Relaxed structures: MoAl5

A uniaxial stress strained MoAl5 along [0001]. Positive strain is tensile. The atoms and the rest of the lattice relaxed, so that the only stress is the imposed one.

MoAl5 (P6322), relaxed in optB86b-vdW (VASP):
{"group": "P6_322", "cell": {"a": 4.9, "c": 8.854}, "sites": [["Al", "2b", 0, 0, 0.25], ["Al", "2d", "1/3", "2/3", 0.75], ["Al", "6g", 0, 0.3381, 0.5], ["Mo", "2c", "1/3", "2/3", 0.25]]}

MoAl5 (P6322), -2% uniaxial strain along [0001], relaxed in r2SCAN (VASP):
{"group": "P6_322", "cell": {"a": 4.889, "c": 8.649}, "sites": [["Al", "2b", 0, 0, 0.25], ["Al", "2d", "1/3", "2/3", 0.75], ["Al", "6g", 0, 0.3368, 0.5], ["Mo", "2c", "1/3", "2/3", 0.25]]}

MoAl5 (P6322), -2% uniaxial strain along [0001], relaxed in PBEsol (Quantum ESPRESSO):
{"group": "P6_322", "cell": {"a": 4.896, "c": 8.642}, "sites": [["Al", "2b", 0, 0, 0.25], ["Al", "2d", "1/3", "2/3", 0.75], ["Al", "6g", 0, 0.3382, 0.5], ["Mo", "2c", "1/3", "2/3", 0.25]]}

MoAl5 (P6322), -1% uniaxial strain along [0001], relaxed in r2SCAN (VASP):
{"group": "P6_322", "cell": {"a": 4.879, "c": 8.737}, "sites": [["Al", "2b", 0, 0, 0.25], ["Al", "2d", "1/3", "2/3", 0.75], ["Al", "6g", 0, 0.3369, 0.5], ["Mo", "2c", "1/3", "2/3", 0.25]]}

MoAl5 (P6322), -1% uniaxial strain along [0001], relaxed in PBEsol (Quantum ESPRESSO):
{"group": "P6_322", "cell": {"a": 4.885, "c": 8.731}, "sites": [["Al", "2b", 0, 0, 0.25], ["Al", "2d", "1/3", "2/3", 0.75], ["Al", "6g", 0, 0.3382, 0.5], ["Mo", "2c", "1/3", "2/3", 0.25]]}

MoAl5 (P6322), +1% uniaxial strain along [0001], relaxed in r2SCAN (VASP):
{"group": "P6_322", "cell": {"a": 4.861, "c": 8.914}, "sites": [["Al", "2b", 0, 0, 0.25], ["Al", "2d", "1/3", "2/3", 0.75], ["Al", "6g", 0, 0.3369, 0.5], ["Mo", "2c", "1/3", "2/3", 0.25]]}

MoAl5 (P6322), +1% uniaxial strain along [0001], relaxed in PBEsol (Quantum ESPRESSO):
{"group": "P6_322", "cell": {"a": 4.866, "c": 8.907}, "sites": [["Al", "2b", 0, 0, 0.25], ["Al", "2d", "1/3", "2/3", 0.75], ["Al", "6g", 0, 0.3382, 0.5], ["Mo", "2c", "1/3", "2/3", 0.25]]}

MoAl5 (P6322), +2% uniaxial strain along [0001], relaxed in r2SCAN (VASP):
{"group": "P6_322", "cell": {"a": 4.852, "c": 9.002}, "sites": [["Al", "2b", 0, 0, 0.25], ["Al", "2d", "1/3", "2/3", 0.75], ["Al", "6g", 0, 0.3369, 0.5], ["Mo", "2c", "1/3", "2/3", 0.25]]}

MoAl5 (P6322), +2% uniaxial strain along [0001], relaxed in PBEsol (Quantum ESPRESSO):
{"group": "P6_322", "cell": {"a": 4.858, "c": 8.995}, "sites": [["Al", "2b", 0, 0, 0.25], ["Al", "2d", "1/3", "2/3", 0.75], ["Al", "6g", 0, 0.3382, 0.5], ["Mo", "2c", "1/3", "2/3", 0.25]]}

MoAl5 (P6322), +2% uniaxial strain along [0001], relaxed in optB86b-vdW (VASP):
{"group": "P6_322", "cell": {"a": 4.882, "c": 9.031}, "sites": [["Al", "2b", 0, 0, 0.25], ["Al", "2d", "1/3", "2/3", 0.75], ["Al", "6g", 0, 0.3381, 0.5], ["Mo", "2c", "1/3", "2/3", 0.25]]}

MoAl5 (P6322), +2% uniaxial strain along [0001], relaxed in TPSS (VASP):
{"group": "P6_322", "cell": {"a": 4.869, "c": 9.031}, "sites": [["Al", "2b", 0, 0, 0.25], ["Al", "2d", "1/3", "2/3", 0.75], ["Al", "6g", 0, 0.3374, 0.5], ["Mo", "2c", "1/3", "2/3", 0.25]]}

MoAl5 (P6322), +2% uniaxial strain along [0001], other dimensions held, relaxed in r2SCAN (VASP):
{"group": "P6_322", "cell": {"a": 4.869, "c": 9.002}, "sites": [["Al", "2b", 0, 0, 0.25], ["Al", "2d", "1/3", "2/3", 0.75], ["Al", "6g", 0, 0.3372, 0.5], ["Mo", "2c", "1/3", "2/3", 0.25]]}

MoAl5 (P6322), +2% uniaxial strain along [0001], other dimensions held, relaxed in PBEsol (Quantum ESPRESSO):
{"group": "P6_322", "cell": {"a": 4.876, "c": 8.995}, "sites": [["Al", "2b", 0, 0, 0.25], ["Al", "2d", "1/3", "2/3", 0.75], ["Al", "6g", 0, 0.3385, 0.5], ["Mo", "2c", "1/3", "2/3", 0.25]]}
